Relaxed structures: W2MoSi6

In W2MoSi6, a fraction x of the Si atoms was replaced by Ge. Every composition used one cell of 9 atoms with 6 of these sites, and the atoms and the lattice relaxed.

W2MoSi3Ge3 (C2), relaxed in PBE (VASP):
{"group": "C2", "cell": {"a": 4.727, "b": 8.197, "c": 6.735, "beta": 90.05}, "sites": [["Ge", "2a", 0, 0.8374, 0], ["Ge", "4c", 0.2466, 0.0816, 0.6675], ["Mo", "2a", 0, 0.4985, 0], ["Si", "2a", 0, 0.1668, 0], ["Si", "4c", 0.2486, 0.4165, 0.6671], ["W", "4c", 0.2475, 0.2506, 0.3333]]}

W2MoSiGe5 (C2), relaxed in PBE (VASP):
{"group": "C2", "cell": {"a": 4.805, "b": 8.361, "c": 6.785, "beta": 90.26}, "sites": [["Ge", "2a", 0, 0.8362, 0], ["Ge", "4c", 0.2483, 0.0846, 0.6721], ["Ge", "4c", 0.2496, 0.417, 0.6655], ["Mo", "2a", 0, 0.499, 0], ["Si", "2a", 0, 0.1669, 0], ["W", "4c", 0.2465, 0.2474, 0.3296]]}

W2MoGe6 (C222), relaxed in PBE (VASP):
{"group": "C222", "cell": {"a": 4.849, "b": 8.42, "c": 6.816}, "sites": [["Ge", "4g", 0, 0.1659, 0], ["Ge", "8l", 0.2493, 0.417, 0.6672], ["Mo", "2b", 0, 0.5, 0], ["W", "4k", 0.25, 0.25, 0.3335]]}
